Computed properties of RbAgS (P63/mmc)

The starting structure is a calculated one from the Alexandria database (agm003278123).

Method
The geometry is from HSE06 (VASP, 450 eV cutoff) under symmetry constraints. Single-point runs followed with G0W0@HSE06 (VASP). Values from r2SCAN (VASP) follow a separate relaxation.

Computing times, on virtual CPUs of a shared Intel Xeon server
Method | k-points | One run
HSE06 (VASP) | 5×5×3 | 5.1 min on 8 CPUs
r2SCAN (VASP) | 6×6×3 | 82 s on 1 CPU
SCAN (VASP) | 6×6×3 | 2.1 min on 1 CPU
MN15 (VASP) | 4×4×2 | 3.7 min on 2 CPUs
G0W0@HSE06 (VASP) | 3×3×1 | 4.4 min on 16 CPUs
evGW@r2SCAN (VASP) | 3×3×1 | 7.5 min on 12 CPUs
One run is the wall time to compute the 6-atom cell from scratch, at fixed geometry with those k-points, plus any analysis of its bands, orbitals and charges, which differs between methods. Semilocal runs correct the energies, forces and stresses of HSE06 (VASP) for a coarse k-mesh, and a single run's time leaves them out.

The G0W0@HSE06 gap is rough, as its basis and k-mesh aren't fully converged. The formation energy's elemental references include the S8 molecule.

Structure
The crystal is hexagonal (P63/mmc). Its primitive cell in extended XYZ format, in Å:
6
Lattice="4.4004 0 0 -2.2002 3.8109 0 0 0 9.8584" pbc="T T T"
S 0 2.541 7.394
S 2.2 1.27 2.465
Rb 0 0 0
Rb 0 0 4.929
Ag 0 2.541 2.465
Ag 2.2 1.27 7.394

Stability
At 0 K, PBEsol in the program Quantum ESPRESSO finds no imaginary vibration at the zone centre.

Properties
Method | Band gap (eV) | Formation energy (eV/atom) | Volume per atom (Å³) | Harmonic-mean electron mass (m_e)
HSE06 | 1.33 | −0.722 | 27.55 | n/a
G0W0@HSE06 | 1.59 | n/a | n/a | n/a
r2SCAN | 0.75 | −0.787 | 27.02 | 0.138

In HSE06 the gap is direct; the valence edge is mainly S p and Ag d; the conduction edge is mainly Ag s and S s. evGW@r2SCAN tends to overestimate gaps. The self-consistent evGW@r2SCAN in the program VASP gives a band gap of 1.42 eV. MN15 typically makes a semiconductor's gap 1.1 eV too wide. The hybrid MN15 in the program VASP disagrees on the band gap, giving 2.74 eV. All-electron PBEsol in the program Elk disagrees on the band gap, giving 0.23 eV.